Relaxed structures: HfGeS

In HfGeS, one Ge atom in 8 was replaced by Al or Ga. All runs used one cell of 24 atoms, in which the atoms and the lattice relaxed.

HfGeS (P4/nmm), relaxed in r2SCAN:
{"group": "P4/nmm", "origin": 2, "cell": {"a": 3.617, "c": 7.966}, "sites": [["Ge", "2a", 0.25, 0.75, 0], ["Hf", "2c", 0.25, 0.25, 0.2734], ["S", "2c", 0.25, 0.25, 0.62]]}

HfGeS (P4/nmm), relaxed in r2SCAN+SOC:
{"group": "P4/nmm", "origin": 2, "cell": {"a": 3.615, "c": 7.965}, "sites": [["Ge", "2a", 0.25, 0.75, 0], ["Hf", "2c", 0.25, 0.25, 0.2734], ["S", "2c", 0.25, 0.25, 0.6199]]}

HfGeS (P4/nmm), relaxed in HSE06:
{"group": "P4/nmm", "origin": 2, "cell": {"a": 3.616, "c": 7.932}, "sites": [["Ge", "2a", 0.25, 0.75, 0], ["Hf", "2c", 0.25, 0.25, 0.2743], ["S", "2c", 0.25, 0.25, 0.6195]]}

Al substituting for Ge in HfGeS (P4/nmm), 1 in 8, relaxed in r2SCAN:
{"group": "I-4m2", "cell": {"a": 7.217, "c": 15.999}, "sites": [["Al", "2a", 0, 0, 0], ["Ge", "2b", 0, 0, 0.5], ["Ge", "4f", 0, 0.5, 0.5002], ["Ge", "8g", 0.2466, 0.2466, 0], ["Hf", "8i", 0, 0.2501, 0.3631], ["Hf", "8i", 0, 0.2512, 0.8616], ["S", "8i", 0, 0.249, 0.6898], ["S", "8i", 0, 0.2498, 0.1906]]}

Al substituting for Ge in HfGeS (P4/nmm), 1 in 8, relaxed in PBEsol:
{"group": "I-4m2", "cell": {"a": 7.155, "c": 15.858}, "sites": [["Al", "2a", 0, 0, 0], ["Ge", "2b", 0, 0, 0.5], ["Ge", "4f", 0, 0.5, 0.5002], ["Ge", "8g", 0.2468, 0.2468, 0], ["Hf", "8i", 0, 0.2502, 0.3622], ["Hf", "8i", 0, 0.2517, 0.8608], ["S", "8i", 0, 0.2489, 0.6904], ["S", "8i", 0, 0.2496, 0.1911]]}

Al substituting for Ge in HfGeS (P4/nmm), 1 in 8, relaxed in r2SCAN+SOC:
{"group": "I-4m2", "cell": {"a": 7.213, "c": 15.994}, "sites": [["Al", "2a", 0, 0, 0], ["Ge", "2b", 0, 0, 0.5], ["Ge", "4f", 0, 0.5, 0.5002], ["Ge", "8g", 0.2466, 0.2466, 0], ["Hf", "8i", 0, 0.2501, 0.3631], ["Hf", "8i", 0, 0.2513, 0.8617], ["S", "8i", 0, 0.249, 0.6898], ["S", "8i", 0, 0.2498, 0.1906]]}

Al substituting for Ge in HfGeS (P4/nmm), 1 in 8, relaxed in HSE06:
{"group": "I-4m2", "cell": {"a": 7.21, "c": 15.961}, "sites": [["Al", "2a", 0, 0, 0], ["Ge", "2b", 0, 0, 0.5], ["Ge", "4f", 0, 0.5, 0.5002], ["Ge", "8g", 0.2471, 0.2471, 0], ["Hf", "8i", 0, 0.2501, 0.3627], ["Hf", "8i", 0, 0.2518, 0.8613], ["S", "8i", 0, 0.2493, 0.69], ["S", "8i", 0, 0.2497, 0.1909]]}

Ga substituting for Ge in HfGeS (P4/nmm), 1 in 8, relaxed in r2SCAN:
{"group": "I-4m2", "cell": {"a": 7.215, "c": 15.973}, "sites": [["Ga", "2a", 0, 0, 0], ["Ge", "2b", 0, 0, 0.5], ["Ge", "4f", 0, 0.5, 0.5003], ["Ge", "8g", 0.2471, 0.2471, 0], ["Hf", "8i", 0, 0.2502, 0.3631], ["Hf", "8i", 0, 0.2503, 0.8622], ["S", "8i", 0, 0.2495, 0.69], ["S", "8i", 0, 0.2499, 0.1905]]}

Ga substituting for Ge in HfGeS (P4/nmm), 1 in 8, relaxed in PBEsol:
{"group": "I-4m2", "cell": {"a": 7.152, "c": 15.835}, "sites": [["Ga", "2a", 0, 0, 0], ["Ge", "2b", 0, 0, 0.5], ["Ge", "4f", 0, 0.5, 0.5003], ["Ge", "8g", 0.2471, 0.2471, 0], ["Hf", "8i", 0, 0.2503, 0.3622], ["Hf", "8i", 0, 0.2506, 0.8613], ["S", "8i", 0, 0.2494, 0.6905], ["S", "8i", 0, 0.2498, 0.191]]}

Ga substituting for Ge in HfGeS (P4/nmm), 1 in 8, relaxed in r2SCAN+SOC:
{"group": "I-4m2", "cell": {"a": 7.212, "c": 15.966}, "sites": [["Ga", "2a", 0, 0, 0], ["Ge", "2b", 0, 0, 0.5], ["Ge", "4f", 0, 0.5, 0.5003], ["Ge", "8g", 0.2471, 0.2471, 0], ["Hf", "8i", 0, 0.2502, 0.3631], ["Hf", "8i", 0, 0.2503, 0.8622], ["S", "8i", 0, 0.2495, 0.69], ["S", "8i", 0, 0.2499, 0.1905]]}

Ga substituting for Ge in HfGeS (P4/nmm), 1 in 8, relaxed in HSE06:
{"group": "I-4m2", "cell": {"a": 7.214, "c": 15.916}, "sites": [["Ga", "2a", 0, 0, 0], ["Ge", "2b", 0, 0, 0.5], ["Ge", "4f", 0, 0.5, 0.5002], ["Ge", "8g", 0.2473, 0.2473, 0], ["Hf", "8i", 0, 0.2497, 0.3625], ["Hf", "8i", 0, 0.2505, 0.8617], ["S", "8i", 0, 0.2496, 0.6903], ["S", "8i", 0, 0.2497, 0.1909]]}
